Relaxed structures: Ta6CN2

One point defect at a time was put into Ta6CN2: N vacancy; C-on-N antisite; Ta vacancy. The perfect cell has 27 atoms. Its lattice was held, and the atoms relaxed.

Ta6CN2 (P-31m), relaxed in PBE (VASP):
{"group": "P-31m", "cell": {"a": 5.348, "c": 4.956}, "sites": [["C", "1a", 0, 0, 0], ["N", "2d", "1/3", "2/3", 0.5], ["Ta", "6k", 0, 0.334, 0.7521]]}

A neutral N vacancy in Ta6CN2 (P-31m), 27-atom cell, relaxed in PBE (VASP):
{"group": "R32", "cell": {"a": 9.262, "c": 14.868}, "sites": [["C", "9d", 0, 0.3347, 0], ["N", "6c", 0, 0, 0.1652], ["N", "9e", 0, 0.6649, 0.5], ["Ta", "18f", 0.1096, 0.2224, 0.7509], ["Ta", "18f", 0.1101, 0.8869, 0.0821], ["Ta", "18f", 0.1105, 0.5558, 0.0839]]}

A neutral C-on-N antisite in Ta6CN2 (P-31m), 27-atom cell, relaxed in PBE (VASP):
{"group": "R32", "cell": {"a": 9.262, "c": 14.868}, "sites": [["C", "3b", 0, 0, 0.5], ["C", "9d", 0, 0.3332, 0], ["N", "6c", 0, 0, 0.1666], ["N", "9e", 0, 0.6657, 0.5], ["Ta", "18f", 0.1088, 0.8867, 0.4159], ["Ta", "18f", 0.1102, 0.8885, 0.0824], ["Ta", "18f", 0.1102, 0.2219, 0.7498]]}

A neutral Ta vacancy in Ta6CN2 (P-31m), 27-atom cell, relaxed in PBE (VASP):
26
Lattice="5.3476 0 4.956 -2.6738 4.6311 4.956 -2.6738 -4.6311 4.956" pbc="T T T"
Ta -0.883 -1.53 3.717
Ta 1.836 0.038 3.688
Ta -0.885 1.609 3.688
C 0.027 0.047 4.919
C -2.65 -4.59 4.954
Ta -1.761 -3.051 6.25
Ta 0.889 -1.587 6.156
Ta -1.819 -0.024 6.156
Ta 3.564 0.023 6.183
Ta -1.762 3.098 6.183
Ta 0.85 1.472 6.305
N 0.049 -3.092 7.404
N -2.703 -1.504 7.404
N 2.659 -1.533 7.443
N -2.657 1.537 7.443
N 2.674 1.53 7.477
N -0.012 3.081 7.477
Ta 1.755 -3.07 8.684
Ta -3.536 -0.015 8.684
Ta 1.757 -0.018 8.724
Ta -0.894 1.512 8.724
Ta 1.782 3.086 8.708
C -0.048 -0.084 9.845
Ta 0.826 -1.563 11.096
Ta -1.766 -0.066 11.096
Ta 0.927 1.606 11.149
